Relaxed structures from a DFT study of P on Ca's site in CaF2 (Fm-3m)

They can include metastable forms and reference structures, such as a clean host or a free molecule. Learned potentials proposed many of the starting structures, and made any amorphous part.

A periodic cell (Ca19F40P, charge -4, atomic moments summing to 0.4 μB), relaxed in r2SCAN:
60
Lattice="-2.7192 5.4383 8.1575 8.1575 5.4383 2.7192 -8.1575 5.4383 -2.7192" pbc="T T T"
F -3.976 6.927 -1.256
Ca -5.543 5.366 -0.173
Ca -2.718 8.286 0.033
Ca -2.62 2.573 0.144
F -1.52 6.677 1.082
F -4.097 4.119 1.233
F -1.214 4.119 1.202
F -4.275 9.553 1.208
F -4.18 6.766 1.29
F -6.798 6.886 1.322
P -0.23 11.235 1.307
F 1.477 3.639 1.534
F 0.941 6.436 1.61
F 1.956 8.755 1.91
F -2.149 8.802 2.162
Ca -2.717 5.443 2.568
Ca 2.581 5.413 2.645
Ca -5.385 8.19 2.613
Ca -0.185 2.766 2.831
Ca -0.035 8.285 2.785
Ca -2.693 10.948 2.787
F -1.363 6.809 3.946
F -9.407 9.366 3.861
F 3.969 6.665 3.951
F -4.062 6.788 3.952
F -6.643 9.558 3.966
F -4.09 9.553 4.01
F 1.232 4.155 4.119
F -1.409 4.261 4.062
F -4.123 12.221 4.116
F 1.322 6.885 4.166
F 1.377 9.627 4.229
F -1.298 9.608 4.368
F -1.305 12.241 4.388
F 5.674 7.882 5.203
Ca -2.763 8.148 5.311
Ca 2.839 8.176 5.36
Ca -2.755 13.703 5.374
Ca -0.033 5.511 5.543
Ca -5.486 10.921 5.457
Ca 0.075 10.924 5.58
F -8.139 10.885 5.656
F -1.282 7.06 6.549
F -4.295 7.025 6.569
F -3.872 9.639 6.623
F 1.484 6.884 6.749
F 4.058 9.605 6.73
F -4.013 12.301 6.698
F -6.408 9.392 6.818
F 1.443 9.509 6.826
F 1.452 12.327 6.777
F -1.18 9.633 7.033
F -1.233 12.289 7.035
Ca -2.73 10.924 8.039
Ca 0.006 7.986 8.128
Ca 0.128 13.87 8.108
Ca 2.712 10.904 8.178
F 3.969 9.474 9.409
F 1.174 12.187 9.426
F 1.321 9.554 9.454

A periodic cell (Ca19F40P, charge -5), relaxed in r2SCAN:
60
Lattice="-2.7192 5.4383 8.1575 8.1575 5.4383 2.7192 -8.1575 5.4383 -2.7192" pbc="T T T"
F -3.957 3.985 -1.172
F -6.583 7.027 -1.026
Ca -2.397 2.43 -0.214
Ca -5.464 5.377 0.01
Ca -2.825 8.163 -0.003
Ca -0.007 5.453 0.114
F -1.551 4.072 1.169
F -4.16 6.814 1.268
F -1.411 6.785 1.281
F -4.251 4.07 1.418
F -4.168 9.525 1.446
F 4.076 6.458 1.465
F -6.837 6.71 1.534
F 1.373 6.8 1.466
F -1.572 9.346 1.532
F 1.546 9.35 1.488
F 3.579 3.764 1.584
F 0.994 4.233 1.699
Ca -2.747 5.364 2.569
Ca -0.01 8.205 2.734
Ca -2.714 10.916 2.739
Ca 2.618 5.362 2.827
Ca -0.005 2.636 2.907
Ca -5.489 8.163 2.863
F -8.902 8.941 3.623
F -4.014 6.748 3.775
F -1.391 6.757 3.792
F -1.395 4.107 3.909
F -3.989 9.556 4.029
F 1.351 6.747 4.104
F 4.032 6.777 4.104
F 1.301 9.511 4.148
F -1.367 9.624 4.115
F -4.055 12.244 4.123
F 1.308 4.04 4.287
F -6.648 9.539 4.251
F -1.391 12.239 4.327
F 6.659 6.975 4.409
Ca -2.681 8.063 5.354
Ca -0.239 5.536 5.501
Ca 2.642 8.107 5.513
Ca -5.3 10.766 5.539
Ca -0.047 10.756 5.623
Ca -2.752 13.807 5.582
F -5.141 7.843 5.655
F -0.34 7.858 5.766
F 4.137 9.499 6.656
F -3.811 9.57 6.786
F -6.712 12.036 6.802
F 1.339 12.134 6.815
F 1.471 6.632 6.914
F 1.452 9.508 6.93
F -3.972 12.176 6.857
P -2.778 5.902 7.002
F -1.329 12.12 7.018
F -1.279 9.594 7.178
Ca -0.068 7.931 8.082
Ca 2.979 10.977 8.119
Ca 0.164 13.534 8.241
F 3.295 8.945 8.963

A periodic cell (Ca19F40P, charge -5), relaxed in r2SCAN:
60
Lattice="-2.7192 5.4383 8.1575 8.1575 5.4383 2.7192 -8.1575 5.4383 -2.7192" pbc="T T T"
F -6.476 6.974 -1.193
Ca -2.695 2.509 0.042
Ca -5.359 5.446 -0.041
Ca -2.629 8.391 0.051
F -1.291 4.119 1.112
F -1.259 6.752 1.173
F -4.064 4.097 1.258
F -4.035 6.793 1.27
F -4.31 9.547 1.311
F 1.262 4.076 1.442
F 3.89 4.121 1.39
F -6.711 6.772 1.419
F 1.297 6.804 1.396
F 3.862 6.753 1.397
F 1.646 9.348 1.541
F -2.265 8.637 2.336
Ca -2.592 5.406 2.544
Ca -0.113 2.528 2.56
Ca -2.732 10.896 2.594
Ca 2.579 5.424 2.736
Ca -5.316 8.13 2.743
Ca -0.062 8.285 2.661
P 6.969 5.53 2.961
F -3.928 6.688 3.908
F -9.312 9.348 3.873
F -1.242 4.104 3.96
F -1.297 6.708 3.967
F 3.813 6.741 4.045
F -4.036 9.545 4.049
F 1.308 4.015 4.135
F 1.273 6.859 4.105
F -6.684 9.544 4.096
F -4.048 12.188 4.091
F 1.463 9.54 4.15
F -1.199 12.11 4.225
F -1.163 9.496 4.347
F 5.78 7.771 5.098
Ca -2.694 8.098 5.329
Ca -2.652 13.597 5.309
Ca 0.017 5.434 5.436
Ca 2.869 8.182 5.465
Ca -5.243 10.85 5.5
Ca 0.158 10.862 5.537
F -4.823 7.614 5.992
F -1.114 7.015 6.574
F 4.256 9.594 6.628
F -3.702 9.623 6.691
F -3.784 12.142 6.742
F 1.497 6.758 6.806
F 1.544 9.512 6.838
F -6.623 9.556 6.795
F -6.585 12.224 6.787
F 1.483 12.235 6.829
F -1.164 12.231 6.86
F -1.077 9.602 6.979
Ca -2.567 10.882 8.116
Ca 0.127 8.106 8.162
Ca 0.093 13.649 8.167
Ca 2.82 10.905 8.383
F 3.482 8.831 8.805

A periodic cell (Ca19F40P, charge -3), relaxed in r2SCAN:
60
Lattice="-2.7192 5.4383 8.1575 8.1575 5.4383 2.7192 -8.1575 5.4383 -2.7192" pbc="T T T"
F -6.409 7.253 -0.845
Ca -5.448 5.461 -0.086
Ca -2.715 2.725 -0.031
Ca -2.748 8.238 -0.036
F -4.11 4.116 1.292
F -1.433 4.165 1.274
F 1.245 4.196 1.331
F -4.121 6.848 1.295
F -1.408 6.818 1.285
F 1.275 6.823 1.35
F -4.184 9.576 1.331
F 3.93 4.125 1.351
F 3.961 6.823 1.38
F -6.855 6.791 1.512
F -1.544 9.44 1.46
F 1.477 9.389 1.529
Ca -2.756 5.51 2.648
Ca -0.066 2.748 2.702
Ca 2.609 5.47 2.691
Ca -5.487 8.196 2.682
Ca -0.047 8.241 2.666
Ca -2.726 10.916 2.682
F -9.007 8.976 3.542
F -1.438 4.173 3.906
F -4.109 6.838 3.957
F 3.961 6.824 4.044
F -1.38 6.883 3.98
F -6.627 9.596 4.048
F -4.034 9.556 4.031
F -4.085 12.307 4.028
F 1.281 4.117 4.063
F 1.282 6.846 4.051
F -1.359 9.585 4.104
F 1.329 9.573 4.121
F -1.399 12.269 4.149
F 6.556 7.013 4.266
F -8.548 11.1 5.179
Ca -2.726 8.164 5.415
Ca 2.685 8.218 5.385
Ca -5.425 10.947 5.388
Ca -2.746 13.708 5.416
Ca -0.084 5.464 5.48
Ca -0.036 10.922 5.49
F -4.349 7.019 6.544
F 1.387 6.917 6.697
F -4.068 9.597 6.73
F 4.037 9.586 6.674
F -4.025 12.247 6.748
F -6.718 9.549 6.772
F -1.347 9.501 6.765
F 1.332 9.556 6.808
F -6.656 12.269 6.756
F -1.372 12.128 6.881
F 1.355 12.298 6.857
P -2.131 6.182 7.34
Ca -2.758 10.888 8.12
Ca 2.677 10.897 8.143
Ca -0.098 8.088 8.168
Ca -0.017 13.698 8.158
F 3.804 9.354 9.283

A periodic cell (Ca19F40P, charge +2, atomic moments summing to 0.8 μB), relaxed in r2SCAN:
60
Lattice="-2.7192 5.4383 8.1575 8.1575 5.4383 2.7192 -8.1575 5.4383 -2.7192" pbc="T T T"
F -7.326 6.072 -1.949
F -4.372 6.756 -1.389
F -4.068 4.039 -1.313
Ca -2.881 7.99 -0.104
Ca -5.425 5.322 0.04
Ca -2.721 2.791 0.127
F -6.804 6.814 1.13
F -1.125 10.121 1.192
F 1.338 3.83 1.334
F -1.322 7.053 1.261
F 1.403 9.29 1.292
F -3.922 9.455 1.336
F -4.08 4.075 1.416
F -1.359 4.31 1.429
F 1.488 6.617 1.369
F -4.108 6.73 1.407
Ca 2.793 5.338 2.725
Ca 0.091 8.056 2.722
Ca -5.436 8.15 2.704
Ca -2.767 10.99 2.725
Ca -0.111 2.854 2.831
Ca -2.75 5.474 2.797
F -1.329 9.538 3.859
F -1.332 6.8 3.958
F 4.022 6.777 4.038
F -4.122 9.541 4.03
F 1.359 9.486 4.039
F 1.408 4.104 4.099
F 1.402 6.779 4.053
F -6.95 9.455 4.071
F -4.118 12.217 4.074
F -9.74 10.121 4.224
F -1.383 12.238 4.17
F -1.387 4.1 4.271
F -4.068 6.813 4.277
F 6.638 7.116 4.311
Ca -2.604 8.291 5.299
Ca 0.036 10.913 5.331
Ca 0.052 5.552 5.403
Ca 2.721 8.126 5.422
Ca -5.508 10.776 5.403
Ca -2.808 13.493 5.406
F -1.195 7.117 6.536
F 1.365 9.514 6.708
F -1.354 9.749 6.701
F 1.394 12.169 6.719
F 1.421 6.776 6.808
F -4.053 9.269 6.794
F 4.083 9.484 6.804
F -4.202 12.053 6.761
F -1.394 12.492 6.868
F -3.541 6.069 7.36
Ca 0.007 8.23 8.002
Ca 2.711 10.76 8.086
Ca -2.716 10.898 8.143
P -2.714 15.835 8.145
Ca 0.167 13.427 8.229
F 1.35 9.479 9.439
F 4.03 9.289 9.544
F 1.658 12.195 9.515

A periodic cell (Ca19F40P, charge -4, atomic moments summing to 0.5 μB), relaxed in r2SCAN:
60
Lattice="-2.7192 5.4383 8.1575 8.1575 5.4383 2.7192 -8.1575 5.4383 -2.7192" pbc="T T T"
F -3.93 4.073 -1.241
F -6.644 7.049 -0.988
Ca -2.488 2.643 -0.168
Ca -5.422 5.424 -0.177
Ca -2.724 8.234 -0.005
F -4.116 6.8 1.247
F -4.065 4.081 1.315
F -1.36 4.154 1.279
F -1.367 6.817 1.341
F -4.148 9.525 1.346
F 1.269 4.126 1.364
F 3.884 4.054 1.393
F 1.323 6.768 1.386
F 4.013 6.696 1.472
F -6.856 6.812 1.484
F 1.486 9.301 1.535
F -1.497 9.456 1.471
Ca -2.699 5.44 2.62
Ca 2.629 5.43 2.741
Ca -5.459 8.147 2.704
Ca -0.018 8.195 2.706
Ca -2.722 10.942 2.681
Ca -0.043 2.759 2.773
F -3.989 6.805 3.799
F -9.272 9.086 3.834
F -1.402 4.156 4.006
F -6.675 9.522 3.966
F -4.08 9.662 3.952
F 1.29 4.108 4.098
F 1.318 6.84 4.064
F 3.996 6.779 4.083
F -1.34 6.886 4.07
F -1.353 9.608 4.075
F 1.351 9.573 4.112
F -4.127 12.298 4.08
F -1.395 12.259 4.215
F 6.57 7.055 4.369
Ca -2.848 8.302 5.288
Ca 2.725 8.226 5.384
Ca -5.56 10.9 5.406
F -8.112 10.965 5.395
Ca -2.786 13.658 5.439
Ca 0.019 10.873 5.507
Ca -0.198 5.468 5.69
F -5.107 7.871 5.672
F 1.348 6.974 6.648
F -1.271 9.422 6.748
F 4.108 9.572 6.676
F -3.962 9.751 6.734
F 1.435 9.587 6.83
F 1.344 12.232 6.792
F -6.619 12.322 6.816
F -3.987 12.261 6.826
F -1.289 12.082 6.902
P -2.754 6.413 7.093
Ca -2.677 10.89 8.148
Ca -0.122 7.973 8.194
Ca 2.822 11.011 8.161
Ca 0.125 13.695 8.203
F 3.73 9.277 9.236

A periodic cell (Ca38F78P, charge +3), relaxed in r2SCAN:
117
Lattice="-8.1575 5.4383 8.1575 -8.1575 -8.1575 5.4383 8.1575 5.4383 8.1575" pbc="T T T"
F -1.124 -0.768 1.146
Ca -2.78 0.154 2.789
F 1.344 1.368 3.835
F -1.351 -1.365 3.925
F -4.028 -4.007 4.024
F -4.064 -1.301 4.081
F -4.116 1.427 4.126
F -1.379 1.405 4.162
Ca -5.369 -5.328 5.295
Ca -2.715 -2.692 5.446
Ca -5.429 -0.022 5.432
Ca -0.024 0.006 5.386
Ca 2.681 2.721 5.38
Ca -2.748 2.763 5.469
F 1.335 1.36 6.671
F -6.814 -4.274 6.769
F -4.077 -4.067 6.756
F -6.806 -1.354 6.795
F -4.073 -1.372 6.8
F -1.336 -1.374 6.8
F -4.041 1.304 6.812
F -1.358 1.354 6.802
F -6.796 1.497 6.81
F 4.245 4.048 6.757
F -4.263 4.063 6.819
F -1.406 4.099 6.813
F 1.425 4.083 6.784
Ca -5.483 -2.731 8.113
Ca 0 2.739 8.102
Ca -8.293 -5.308 8.234
Ca -8.139 0.017 8.167
Ca -2.66 -0.032 8.153
Ca -5.286 2.522 8.193
P -8.157 4.838 8.162
Ca -2.766 5.425 8.152
Ca 2.765 5.439 8.17
F -7.325 3.671 8.985
F -7.332 5.928 8.975
F 1.413 1.413 9.419
F -4.127 -4.094 9.458
F -6.835 -4.047 9.52
F -4.099 -1.387 9.482
F -9.493 -1.256 9.531
F -6.786 -1.342 9.521
F -1.311 1.364 9.497
F -9.506 1.541 9.524
F -4.247 4.027 9.545
F -1.425 4.05 9.508
F 1.403 4.085 9.482
F 4.264 4.087 9.5
F -9.565 -3.987 9.568
F -6.728 1.337 9.606
F -4.002 1.281 9.552
F -1.341 -1.376 9.695
Ca -2.847 -2.73 10.738
Ca 0.142 0.111 10.778
Ca -0.012 5.372 10.831
Ca -8.145 -2.676 10.908
Ca -10.853 0.016 10.887
Ca -5.39 -0.049 10.923
Ca -2.684 2.639 10.902
Ca 2.755 2.786 10.853
Ca -8.134 2.533 11.047
Ca -5.317 5.425 10.99
F -6.779 4.051 12.053
F -12.149 -1.34 12.224
F -1.342 1.106 12.239
F 1.387 1.5 12.189
F -4.056 4.042 12.246
F -1.353 3.969 12.23
F 1.368 4.11 12.227
F -1.387 6.713 12.171
F -4.062 6.787 12.248
F 1.352 6.751 12.214
F -9.482 -1.361 12.257
F -6.708 -1.377 12.268
F -3.843 -1.369 12.255
F -9.513 1.322 12.316
F -6.782 1.293 12.329
F -4.087 1.357 12.274
F -0.823 -2.227 12.788
Ca -0.029 7.962 13.451
Ca -5.445 2.699 13.63
Ca 0.012 2.715 13.591
Ca -2.706 5.373 13.586
Ca -8.167 -0.055 13.675
Ca -2.785 0.103 13.737
F -12.466 -1.363 14.933
F -6.83 4.075 14.852
F -4.087 4.081 14.939
F -4.134 6.77 14.896
F -1.412 6.79 14.908
F -9.622 -1.392 14.954
F -6.831 -1.381 14.976
F -4.17 -1.333 14.984
F -9.53 1.352 15.043
F -6.826 1.363 15.047
F -4.117 1.404 15.019
F -1.381 1.513 14.97
F -1.334 4.139 14.965
F -1.528 -1.091 15.136
F 1.127 10.109 15.181
F -0.833 9.116 15.493
Ca -5.472 5.431 16.234
Ca -10.926 -0.02 16.28
Ca -8.163 2.708 16.344
Ca -2.724 2.801 16.338
Ca -2.868 7.985 16.285
Ca -5.47 0.031 16.364
F -6.795 4.084 17.558
F -4.092 1.423 17.695
F -4.065 4.154 17.652
F -4.105 6.774 17.661
F -9.562 1.3 17.848
F -6.83 1.349 17.866
Ca -5.381 2.856 18.967
F -6.621 4.345 20.198

A periodic cell (Ca38F78P, charge +1), relaxed in r2SCAN:
117
Lattice="-8.1575 5.4383 8.1575 -8.1575 -8.1575 5.4383 8.1575 5.4383 8.1575" pbc="T T T"
F -1.285 -1.126 1.125
Ca -2.813 0.002 2.814
F -1.38 -1.371 3.969
F -1.376 1.378 3.951
F -4.08 -4.076 4.073
F -4.097 -1.364 4.094
F -4.095 1.367 4.084
F 1.348 1.359 4.111
Ca -5.465 -5.475 5.433
Ca -2.725 -2.747 5.446
Ca -0.01 0.001 5.42
Ca 2.714 2.695 5.421
Ca -2.724 2.75 5.432
Ca -5.455 -0.005 5.458
F -1.364 1.367 6.738
F -6.761 3.984 6.691
F -4.085 -4.087 6.792
F -6.815 -4.039 6.781
F -6.823 -1.36 6.788
F -4.077 -1.359 6.785
F -1.369 -1.36 6.789
F -6.817 1.319 6.793
F -4.087 1.369 6.784
F 1.354 1.353 6.794
F -4.051 4.087 6.787
F -1.326 4.083 6.783
F 1.417 4.085 6.789
F 4.165 4.066 6.783
F -6.763 -6.703 6.889
Ca -5.453 -2.713 8.116
Ca -8.168 0.007 8.149
Ca -2.726 0.029 8.129
Ca 0.017 2.729 8.129
Ca -5.465 2.756 8.143
Ca -8.08 -5.393 8.188
F -6.776 -4.066 9.522
F -4.095 -4.086 9.49
F -9.498 -4.049 9.511
F -6.803 -1.365 9.5
F -4.097 -1.355 9.482
F -9.521 -1.312 9.516
F -6.812 1.315 9.508
F -4.08 1.357 9.502
F -1.343 1.364 9.479
F 1.381 1.373 9.494
F -9.534 1.477 9.526
F -4.055 4.08 9.498
F -1.327 4.072 9.501
F 1.413 4.081 9.501
F 4.161 4.071 9.521
F -1.379 -1.349 9.603
F -6.763 3.979 9.601
Ca -2.814 -2.721 10.761
Ca -5.445 0.008 10.842
Ca 0.079 0.041 10.822
Ca -2.725 2.725 10.835
Ca -5.465 5.433 10.829
Ca -8.14 -2.701 10.877
Ca -10.882 -0.006 10.899
Ca -8.08 2.678 10.912
Ca 2.712 2.712 10.89
Ca 0.016 5.421 10.857
F -12.21 -1.361 12.238
F -9.483 -1.353 12.232
F -6.742 -1.362 12.234
F -3.994 -1.351 12.212
F -1.375 1.241 12.206
F -6.777 1.345 12.239
F -4.098 1.377 12.219
F 1.346 1.405 12.227
F -1.365 4.031 12.22
F -4.085 4.076 12.216
F 1.355 4.085 12.229
F -4.079 6.793 12.231
F -1.341 6.769 12.222
F 1.38 6.787 12.213
F -9.501 1.355 12.257
F -6.816 4.084 12.267
F -1.282 -1.593 12.45
Ca 0.077 8.113 13.547
Ca -10.864 -2.72 13.586
Ca -5.413 -2.719 13.586
P -0.479 -2.718 13.585
Ca -8.141 -0.01 13.605
Ca -2.814 0.107 13.581
Ca -0.01 2.712 13.582
Ca -5.453 2.75 13.591
Ca -2.724 5.421 13.559
F -1.284 -1.584 14.71
F -12.211 -1.37 14.944
F -6.742 -1.366 14.943
F -6.802 1.366 14.942
F -4.094 1.385 14.949
F -6.822 4.078 14.945
F -4.076 4.079 14.946
F -1.368 4.078 14.945
F -4.096 6.773 14.941
F -1.381 6.896 14.937
F -9.484 -1.365 14.953
F -3.994 -1.345 14.954
F -1.38 1.262 14.956
F -9.521 1.352 14.993
F -1.277 9.742 15.177
Ca -10.882 -0.031 16.301
Ca -5.444 0.024 16.312
Ca -8.168 2.717 16.314
Ca -2.723 2.736 16.333
Ca -5.453 5.407 16.3
Ca -2.815 8.051 16.31
F -6.81 1.36 17.622
F -6.815 4.073 17.626
F -4.08 1.364 17.662
F -4.084 4.081 17.672
F -4.098 6.779 17.675
F -9.534 1.34 17.785
Ca -5.464 2.723 19.062
F -6.76 4.179 20.287

A periodic cell (Ca38F78P, charge -1), relaxed in r2SCAN:
117
Lattice="-8.1575 5.4383 8.1575 -8.1575 -8.1575 5.4383 8.1575 5.4383 8.1575" pbc="T T T"
F -1.363 -1.452 1.456
Ca -2.75 0.001 2.737
F -4.071 -4.079 4.079
F -4.082 -1.356 4.095
F -1.366 -1.361 4.09
F 1.353 1.35 4.146
F -4.077 1.36 4.086
F -1.366 1.36 4.087
Ca -5.46 -5.48 5.442
Ca -2.715 -2.732 5.435
Ca -0.002 -0.002 5.444
Ca -2.712 2.728 5.446
Ca 2.72 2.696 5.431
Ca -5.435 0.006 5.456
F -6.644 3.924 6.639
F -4.071 -4.079 6.798
F -6.804 -4.018 6.794
F -6.797 -1.36 6.799
F -4.069 -1.36 6.796
F -1.364 -1.359 6.802
F -6.804 1.298 6.8
F -4.071 1.359 6.8
F -1.35 1.364 6.804
F 1.368 1.356 6.825
F 4.057 4.045 6.772
F -4.003 4.085 6.803
F -1.315 4.075 6.799
F 1.384 4.078 6.804
F -6.644 -6.643 6.96
Ca -5.434 -2.725 8.139
Ca -8.096 -5.431 8.167
Ca -8.161 -0.006 8.156
Ca -2.715 0.014 8.16
Ca 0.022 2.723 8.161
Ca -5.459 2.76 8.155
Ca -2.689 5.438 8.158
Ca 2.777 5.439 8.159
F -9.498 -4.076 9.523
F -6.773 -4.077 9.53
F -4.078 -4.081 9.508
F -9.51 -1.369 9.524
F -6.79 -1.387 9.512
F -4.083 -1.363 9.501
F -1.371 -1.356 9.514
F -9.524 1.345 9.517
F -6.806 1.29 9.509
F -4.069 1.358 9.517
F -1.34 1.367 9.515
F 1.384 1.371 9.515
F -4.006 4.084 9.511
F -1.314 4.08 9.52
F 1.383 4.087 9.518
F 4.058 4.052 9.551
F -6.647 3.92 9.669
Ca -5.459 5.434 10.836
Ca -8.136 -2.724 10.881
Ca -2.754 -2.724 10.858
Ca -10.871 -0.008 10.889
Ca -5.439 0.008 10.854
Ca 0.061 0.009 10.869
Ca -8.098 2.709 10.884
Ca -2.713 2.728 10.865
Ca 2.719 2.712 10.899
Ca 0.021 5.443 10.873
F -12.163 -1.366 12.246
F -9.471 -1.36 12.232
F -6.773 -1.367 12.237
F -4.095 -1.33 12.2
F -1.352 -1.278 12.161
F -6.773 1.348 12.237
F -9.499 1.354 12.241
F -4.08 1.369 12.236
F -1.368 1.368 12.234
F 1.35 1.428 12.246
F -4.068 4.079 12.236
F -1.352 4.085 12.232
F 1.367 4.106 12.239
F -4.069 6.798 12.238
F -1.34 6.795 12.23
F 1.383 6.798 12.227
F -6.804 4.081 12.296
P -1.161 -2.714 13.595
Ca -8.137 -0.003 13.592
Ca -2.754 0.021 13.594
Ca -5.435 2.738 13.59
Ca -0.004 2.725 13.598
Ca -2.714 5.442 13.583
Ca 0.06 8.152 13.587
F -12.162 -1.368 14.95
F -6.773 -1.358 14.948
F -9.509 1.355 14.947
F -6.792 1.364 14.931
F -1.36 9.431 14.862
F -9.473 -1.355 14.956
F -4.096 -1.324 14.984
F -1.352 -1.273 15.034
F -4.082 1.376 14.953
F -1.37 1.367 14.959
F -6.795 4.078 14.954
F -4.069 4.079 14.957
F -1.364 4.079 14.955
F -4.08 6.782 14.958
F -1.368 6.791 14.956
Ca -10.871 -0.011 16.306
Ca -5.439 0.022 16.323
Ca -8.162 2.722 16.311
Ca -2.715 2.716 16.329
Ca -5.433 5.421 16.321
Ca -2.75 8.142 16.32
F -6.805 1.371 17.606
F -6.804 4.077 17.615
F -9.527 1.361 17.661
F -4.07 1.357 17.675
F -4.069 4.077 17.673
F -4.079 6.789 17.679
Ca -5.457 2.722 19.075
F -6.645 4.239 20.238

A periodic cell (Ca38F78P, charge -3), relaxed in r2SCAN:
117
Lattice="-8.1575 5.4383 8.1575 -8.1575 -8.1575 5.4383 8.1575 5.4383 8.1575" pbc="T T T"
F -1.492 -1.506 1.52
Ca -2.762 0.11 2.611
F -4.083 -4.08 4.048
F -1.348 -1.387 4.107
F -4.087 -1.346 4.063
F -4.148 1.346 4.106
F 1.353 1.325 4.131
F -1.293 1.259 4.199
Ca -5.48 -5.468 5.429
Ca -2.73 -2.708 5.391
Ca -5.452 0.014 5.434
Ca -2.72 2.69 5.367
Ca 2.707 2.7 5.403
Ca 0.012 -0.031 5.454
F -6.672 3.907 6.603
F -4.076 -4.073 6.767
F -6.799 -4.018 6.755
F -6.792 -1.362 6.781
F -4.085 -1.362 6.779
F -1.375 -1.358 6.79
F -6.795 1.297 6.797
F -1.373 1.349 6.827
F -4.074 1.351 6.794
F 1.349 1.351 6.821
F -4.034 4.074 6.777
F -1.386 4.061 6.784
F 1.247 4.059 6.766
F 3.809 4.101 6.798
F -6.66 -6.621 6.962
Ca -8.242 -5.485 8.103
Ca -5.451 -2.744 8.128
Ca -0.027 2.708 8.145
Ca -5.481 2.75 8.126
Ca -8.153 -0.041 8.166
Ca -2.731 -0.011 8.167
F -9.499 -4.06 9.533
F -6.83 -4.113 9.476
F -4.13 -4.067 9.466
F -9.53 -1.394 9.498
F -6.791 -1.414 9.511
F -4.087 -1.373 9.498
F -1.354 -1.337 9.479
F -9.512 1.319 9.504
F -6.8 1.278 9.501
F -4.085 1.361 9.508
F -1.373 1.374 9.506
F 1.365 1.372 9.499
F -4.029 4.084 9.494
F -1.358 4.085 9.505
F 1.305 4.077 9.505
F 3.98 4.068 9.513
F -6.658 3.914 9.648
Ca -10.886 0 10.832
Ca -8.143 2.722 10.847
Ca -5.481 5.443 10.823
Ca -8.174 -2.741 10.855
Ca -5.432 -0.009 10.859
Ca 0.017 0.006 10.872
Ca -2.729 2.72 10.879
Ca 2.725 2.731 10.855
Ca -0.021 5.461 10.856
Ca -2.744 -2.8 10.959
F -1.478 -1.185 12.085
F -12.186 -1.365 12.219
F -9.515 -1.367 12.203
F -6.849 -1.354 12.207
F -4.172 -1.343 12.202
F -9.53 1.343 12.199
F -6.796 1.351 12.211
F -4.08 1.357 12.227
F -1.351 1.417 12.195
F 1.361 1.44 12.214
F -4.073 4.094 12.225
F -1.372 4.118 12.217
F 1.364 4.131 12.2
F -4.09 6.792 12.206
F -1.353 6.787 12.181
F 1.326 6.824 12.231
F -6.801 4.067 12.274
Ca 0.006 2.757 13.545
Ca -10.882 -2.721 13.573
Ca -5.516 -2.719 13.574
P -1.282 -2.696 13.601
Ca -8.185 0.012 13.564
Ca -5.426 2.728 13.559
Ca -2.706 5.502 13.606
Ca -0.062 8.187 13.593
Ca -2.757 -0.097 13.691
F -2.25 8.624 14.031
F -1.277 1.462 14.832
F -12.19 -1.359 14.93
F -4.364 -1.383 14.918
F -9.546 -1.344 14.926
F -6.917 -1.336 14.943
F -9.532 1.371 14.873
F -6.818 1.37 14.896
F -4.14 1.402 14.92
F -6.763 4.08 14.935
F -4.062 4.082 14.937
F -1.366 4.066 14.937
F -4.119 6.773 14.95
F -1.275 6.67 15.018
F -2.347 -0.385 15.922
Ca -2.74 8.268 16.209
Ca -10.878 0.028 16.333
Ca -5.449 0.021 16.312
Ca -2.706 2.64 16.266
Ca -8.147 2.751 16.265
Ca -5.419 5.435 16.311
F -9.457 1.45 17.495
F -6.807 1.391 17.585
F -6.801 4.095 17.597
F -4.072 4.062 17.643
F -4.096 1.371 17.674
F -4.078 6.804 17.651
Ca -5.483 2.716 19.05
F -6.657 4.244 20.22
